Relaxed structures: Cd3ZnSe3Te

A uniaxial stress strained Cd3ZnSe3Te along [100]. Positive strain is tensile. Indices refer to the conventional cell of the ordered crystal (Cm). The atoms and the rest of the lattice relaxed, so that the only stress is the imposed one.

Cd3ZnSe3Te (Cm), -1.5% uniaxial strain along [100], relaxed in HSE06:
{"group": "Cm", "cell": {"a": 15.829, "b": 4.345, "c": 7.528, "beta": 117.08}, "sites": [["Cd", "2a", 0.0057, 0.5, 0.1597], ["Cd", "2a", 0.2382, 0.5, 0.0684], ["Cd", "2a", 0.2549, 0, 0.5901], ["Se", "2a", 0.1771, 0, 0.8419], ["Se", "2a", 0.1925, 0.5, 0.3653], ["Se", "2a", 0.4458, 0, 0.767], ["Te", "2a", 0.4364, 0.5, 0.2834], ["Zn", "2a", 0.001, 0, 0.6759]]}

Cd3ZnSe3Te (Cm), -1.5% uniaxial strain along [100], relaxed in PBEsol:
{"group": "Cm", "cell": {"a": 15.663, "b": 4.298, "c": 7.438, "beta": 116.98}, "sites": [["Cd", "2a", 0.0061, 0.5, 0.1593], ["Cd", "2a", 0.2379, 0.5, 0.0681], ["Cd", "2a", 0.2558, 0, 0.5921], ["Se", "2a", 0.1763, 0, 0.8412], ["Se", "2a", 0.1928, 0.5, 0.3668], ["Se", "2a", 0.4463, 0, 0.7662], ["Te", "2a", 0.436, 0.5, 0.2831], ["Zn", "2a", 0.0006, 0, 0.675]]}

Cd3ZnSe3Te (Cm), -1.5% uniaxial strain along [100], relaxed in r2SCAN:
{"group": "Cm", "cell": {"a": 15.803, "b": 4.333, "c": 7.503, "beta": 117.02}, "sites": [["Cd", "2a", 0.0061, 0.5, 0.1591], ["Cd", "2a", 0.2377, 0.5, 0.0683], ["Cd", "2a", 0.2558, 0, 0.5923], ["Se", "2a", 0.176, 0, 0.8411], ["Se", "2a", 0.1928, 0.5, 0.3669], ["Se", "2a", 0.4465, 0, 0.766], ["Te", "2a", 0.4361, 0.5, 0.2832], ["Zn", "2a", 0.0008, 0, 0.6748]]}

Cd3ZnSe3Te (Cm), -0.75% uniaxial strain along [100], relaxed in HSE06:
{"group": "Cm", "cell": {"a": 15.95, "b": 4.337, "c": 7.53, "beta": 117.45}, "sites": [["Cd", "2a", 0.0061, 0.5, 0.1607], ["Cd", "2a", 0.2383, 0.5, 0.0689], ["Cd", "2a", 0.2553, 0, 0.5913], ["Se", "2a", 0.1767, 0, 0.8407], ["Se", "2a", 0.1924, 0.5, 0.3646], ["Se", "2a", 0.4457, 0, 0.7667], ["Te", "2a", 0.4361, 0.5, 0.2826], ["Zn", "2a", 0.001, 0, 0.6761]]}

Cd3ZnSe3Te (Cm), -0.75% uniaxial strain along [100], relaxed in PBEsol:
{"group": "Cm", "cell": {"a": 15.782, "b": 4.289, "c": 7.44, "beta": 117.37}, "sites": [["Cd", "2a", 0.0065, 0.5, 0.1606], ["Cd", "2a", 0.238, 0.5, 0.0685], ["Cd", "2a", 0.2561, 0, 0.5933], ["Se", "2a", 0.1759, 0, 0.8397], ["Se", "2a", 0.1928, 0.5, 0.366], ["Se", "2a", 0.4462, 0, 0.7661], ["Te", "2a", 0.4357, 0.5, 0.2823], ["Zn", "2a", 0.0006, 0, 0.6752]]}

Cd3ZnSe3Te (Cm), -0.75% uniaxial strain along [100], relaxed in r2SCAN:
{"group": "Cm", "cell": {"a": 15.923, "b": 4.324, "c": 7.505, "beta": 117.41}, "sites": [["Cd", "2a", 0.0066, 0.5, 0.1605], ["Cd", "2a", 0.2378, 0.5, 0.0687], ["Cd", "2a", 0.2562, 0, 0.5937], ["Se", "2a", 0.1756, 0, 0.8397], ["Se", "2a", 0.1928, 0.5, 0.3662], ["Se", "2a", 0.4464, 0, 0.7659], ["Te", "2a", 0.4357, 0.5, 0.2822], ["Zn", "2a", 0.0008, 0, 0.6748]]}

Cd3ZnSe3Te (Cm), +0.75% uniaxial strain along [100], relaxed in HSE06:
{"group": "Cm", "cell": {"a": 16.086, "b": 4.321, "c": 7.533, "beta": 117.47}, "sites": [["Cd", "2a", 0.007, 0.5, 0.8512], ["Cd", "2a", 0.2387, 0.5, 0.4074], ["Cd", "2a", 0.2559, 0, 0.9179], ["Se", "2a", 0.1759, 0, 0.5134], ["Se", "2a", 0.1923, 0.5, 0.0212], ["Se", "2a", 0.4453, 0, 0.1245], ["Te", "2a", 0.4355, 0.5, 0.5903], ["Zn", "2a", 0.0011, 0, 0.3258]]}

Cd3ZnSe3Te (Cm), +0.75% uniaxial strain along [100], relaxed in PBEsol:
{"group": "Cm", "cell": {"a": 15.918, "b": 4.272, "c": 7.442, "beta": 117.42}, "sites": [["Cd", "2a", 0.0074, 0.5, 0.8518], ["Cd", "2a", 0.2383, 0.5, 0.4071], ["Cd", "2a", 0.2568, 0, 0.9177], ["Se", "2a", 0.1751, 0, 0.513], ["Se", "2a", 0.1926, 0.5, 0.0206], ["Se", "2a", 0.4459, 0, 0.126], ["Te", "2a", 0.435, 0.5, 0.5897], ["Zn", "2a", 0.0006, 0, 0.3258]]}

Cd3ZnSe3Te (Cm), +0.75% uniaxial strain along [100], relaxed in r2SCAN:
{"group": "Cm", "cell": {"a": 16.049, "b": 4.308, "c": 7.507, "beta": 117.39}, "sites": [["Cd", "2a", 0.243, 0.5, 0.0826], ["Cd", "2a", 0.2621, 0, 0.5937], ["Cd", "2a", 0.4924, 0, 0.1478], ["Se", "2a", 0.0539, 0.5, 0.8732], ["Se", "2a", 0.3073, 0, 0.9798], ["Se", "2a", 0.3253, 0.5, 0.4877], ["Te", "2a", 0.065, 0, 0.4101], ["Zn", "2a", 0.4993, 0.5, 0.6734]]}

Cd3ZnSe3Te (Cm), +1.5% uniaxial strain along [100], relaxed in HSE06:
{"group": "Cm", "cell": {"a": 16.071, "b": 4.313, "c": 7.533, "beta": 116.91}, "sites": [["Cd", "2a", 0.2438, 0.5, 0.0827], ["Cd", "2a", 0.2611, 0, 0.5928], ["Cd", "2a", 0.4926, 0, 0.1489], ["Se", "2a", 0.0548, 0.5, 0.8755], ["Se", "2a", 0.3078, 0, 0.9785], ["Se", "2a", 0.3244, 0.5, 0.4863], ["Te", "2a", 0.0647, 0, 0.4092], ["Zn", "2a", 0.4989, 0.5, 0.6742]]}

Cd3ZnSe3Te (Cm), +1.5% uniaxial strain along [100], relaxed in PBEsol:
{"group": "Cm", "cell": {"a": 15.898, "b": 4.265, "c": 7.443, "beta": 116.85}, "sites": [["Cd", "2a", 0.0078, 0.5, 0.8516], ["Cd", "2a", 0.2384, 0.5, 0.4069], ["Cd", "2a", 0.2572, 0, 0.917], ["Se", "2a", 0.1747, 0, 0.5133], ["Se", "2a", 0.1925, 0.5, 0.0209], ["Se", "2a", 0.4457, 0, 0.1261], ["Te", "2a", 0.4347, 0.5, 0.5902], ["Zn", "2a", 0.0007, 0, 0.3257]]}

Cd3ZnSe3Te (Cm), +1.5% uniaxial strain along [100], relaxed in r2SCAN:
{"group": "Cm", "cell": {"a": 16.03, "b": 4.3, "c": 7.507, "beta": 116.82}, "sites": [["Cd", "2a", 0.008, 0.5, 0.852], ["Cd", "2a", 0.238, 0.5, 0.406], ["Cd", "2a", 0.2574, 0, 0.9167], ["Se", "2a", 0.1743, 0, 0.5126], ["Se", "2a", 0.1927, 0.5, 0.0205], ["Se", "2a", 0.446, 0, 0.1269], ["Te", "2a", 0.4346, 0.5, 0.5905], ["Zn", "2a", 0.0007, 0, 0.3267]]}

Cd3ZnSe3Te (Cm), +1.5% uniaxial strain along [100], other dimensions held, relaxed in HSE06:
{"group": "Cm", "cell": {"a": 16.179, "b": 4.328, "c": 7.557, "beta": 117.27}, "sites": [["Cd", "2a", 0.0071, 0.5, 0.8512], ["Cd", "2a", 0.2391, 0.5, 0.4077], ["Cd", "2a", 0.2559, 0, 0.9181], ["Se", "2a", 0.1758, 0, 0.5134], ["Se", "2a", 0.1919, 0.5, 0.0212], ["Se", "2a", 0.445, 0, 0.1239], ["Te", "2a", 0.4355, 0.5, 0.5902], ["Zn", "2a", 0.0014, 0, 0.326]]}

Cd3ZnSe3Te (Cm), +1.5% uniaxial strain along [100], other dimensions held, relaxed in PBEsol:
{"group": "Cm", "cell": {"a": 16.013, "b": 4.28, "c": 7.466, "beta": 117.24}, "sites": [["Cd", "2a", 0.0075, 0.5, 0.8516], ["Cd", "2a", 0.2387, 0.5, 0.4075], ["Cd", "2a", 0.2568, 0, 0.9181], ["Se", "2a", 0.175, 0, 0.513], ["Se", "2a", 0.1922, 0.5, 0.0207], ["Se", "2a", 0.4456, 0, 0.1254], ["Te", "2a", 0.4349, 0.5, 0.5895], ["Zn", "2a", 0.001, 0, 0.326]]}

Cd3ZnSe3Te (Cm), +1.5% uniaxial strain along [100], other dimensions held, relaxed in r2SCAN:
{"group": "Cm", "cell": {"a": 16.146, "b": 4.316, "c": 7.531, "beta": 117.21}, "sites": [["Cd", "2a", 0.0077, 0.5, 0.852], ["Cd", "2a", 0.2383, 0.5, 0.4067], ["Cd", "2a", 0.257, 0, 0.9178], ["Se", "2a", 0.1746, 0, 0.5123], ["Se", "2a", 0.1923, 0.5, 0.0204], ["Se", "2a", 0.4459, 0, 0.1261], ["Te", "2a", 0.4349, 0.5, 0.5896], ["Zn", "2a", 0.001, 0, 0.3268]]}
